Relaxed structures: Ti5PtZn2

Films of Ti5PtZn2 with (100) faces were cut to different thicknesses. Each has the bulk's composition, and bare surfaces. Indices refer to the conventional cell of the ordered crystal (I4/mmm). On the tetragonal axes of the simpler crystal in which Ti and Pt aren't told apart, (100) is of the type {110}. The in-plane lattice was held at the bulk's, and all atoms relaxed.

The (100) surface of Ti5PtZn2 (I4/mmm), 3.8 Å film, relaxed in PBEsol:
16
Lattice="3.8116 0.0007 0 -0.001 16.7597 0 0 0 14.9057" pbc="T T F"
Ti 1.909 8.381 6.138
Ti 0.003 6.113 6.318
Ti 0.003 10.648 6.318
Zn 1.909 4.112 6.645
Zn 1.908 12.65 6.645
Ti 0.003 1.817 6.707
Ti 0.002 14.944 6.707
Pt 1.909 0.001 6.997
Pt 0.003 8.38 7.909
Ti 1.909 6.565 8.199
Ti 1.909 10.197 8.199
Zn 0.003 4.27 8.26
Zn 0.003 12.491 8.26
Ti 1.909 2.268 8.587
Ti 1.908 14.494 8.587
Ti 0.003 0.001 8.768

The (100) surface of Ti5PtZn2 (I4/mmm), 5.7 Å film, relaxed in PBEsol:
24
Lattice="3.8116 0.0007 0 -0.001 16.7597 0 0 0 16.8105" pbc="T T F"
Ti 0.004 1.851 6.402
Ti 0.004 14.91 6.403
Pt 1.91 0.001 6.546
Zn 1.91 4.123 6.548
Ti 0.004 6.246 6.535
Ti 0.004 10.515 6.536
Zn 1.91 12.639 6.548
Ti 1.91 8.381 6.662
Ti 0.004 0.001 8.405
Ti 1.91 2.194 8.405
Zn 0.004 4.118 8.405
Ti 1.909 6.122 8.405
Pt 0.004 8.381 8.405
Ti 1.91 10.641 8.405
Zn 0.004 12.643 8.405
Ti 1.909 14.568 8.405
Ti 1.91 8.381 10.148
Pt 1.91 0.002 10.265
Zn 1.91 4.123 10.262
Ti 0.003 6.247 10.275
Ti 0.004 10.515 10.275
Zn 1.91 12.639 10.262
Ti 0.004 1.851 10.408
Ti 0.004 14.91 10.408

The (100) surface of Ti5PtZn2 (I4/mmm), 7.6 Å film, relaxed in PBEsol:
32
Lattice="3.8116 0.0007 0 -0.001 16.7597 0 0 0 18.7153" pbc="T T F"
Ti 0.005 6.093 6.417
Ti 0.005 10.669 6.417
Zn 1.911 4.009 6.511
Zn 1.911 12.754 6.511
Ti 0.005 1.798 6.55
Ti 1.911 8.381 6.553
Ti 0.005 14.964 6.55
Pt 1.911 0.001 6.768
Pt 0.005 8.381 8.179
Ti 1.911 6.145 8.26
Ti 1.911 10.617 8.26
Zn 0.005 4.137 8.362
Zn 0.005 12.625 8.362
Ti 1.911 2.183 8.512
Ti 1.91 14.58 8.512
Ti 0.006 0.001 8.711
Ti 1.911 8.381 10.004
Ti 0.005 6.2 10.203
Ti 0.005 10.562 10.203
Zn 1.911 4.246 10.353
Zn 1.911 12.517 10.353
Pt 1.911 0.002 10.536
Ti 0.006 2.237 10.455
Ti 0.005 14.525 10.455
Pt 0.005 8.381 11.947
Ti 0.006 0.001 12.162
Zn 0.005 4.373 12.205
Ti 1.911 6.584 12.165
Ti 1.911 10.178 12.165
Zn 0.005 12.389 12.205
Ti 1.911 2.289 12.298
Ti 1.91 14.473 12.298

The (100) surface of Ti5PtZn2 (I4/mmm), 9.5 Å film, relaxed in PBEsol:
40
Lattice="3.8116 0.0007 0 -0.001 16.7597 0 0 0 20.6201" pbc="T T F"
Ti 0.007 1.852 6.428
Ti 0.006 14.91 6.428
Zn 1.912 4.11 6.471
Ti 0.006 6.175 6.472
Ti 0.006 10.587 6.472
Zn 1.912 12.653 6.471
Pt 1.912 0.002 6.63
Ti 1.912 8.382 6.756
Zn 0.007 4.177 8.336
Zn 0.006 12.585 8.336
Ti 1.913 2.218 8.365
Ti 1.912 6.153 8.36
Pt 0.006 8.381 8.421
Ti 1.912 10.61 8.36
Ti 1.911 14.545 8.365
Ti 0.007 0.001 8.532
Pt 1.912 0.002 10.31
Ti 0.007 2.204 10.31
Zn 1.912 4.181 10.31
Ti 0.006 6.231 10.31
Ti 1.912 8.382 10.31
Ti 0.006 10.531 10.31
Zn 1.912 12.582 10.31
Ti 0.006 14.559 10.31
Ti 0.007 0.001 12.088
Pt 0.006 8.381 12.199
Ti 1.912 2.218 12.255
Zn 0.006 4.177 12.285
Ti 1.912 6.153 12.26
Ti 1.912 10.61 12.26
Zn 0.006 12.585 12.285
Ti 1.911 14.545 12.255
Ti 1.912 8.382 13.864
Pt 1.912 0.002 13.99
Zn 1.912 4.11 14.149
Ti 0.006 6.175 14.148
Ti 0.006 10.587 14.148
Zn 1.912 12.653 14.149
Ti 0.007 1.852 14.192
Ti 0.006 14.91 14.192
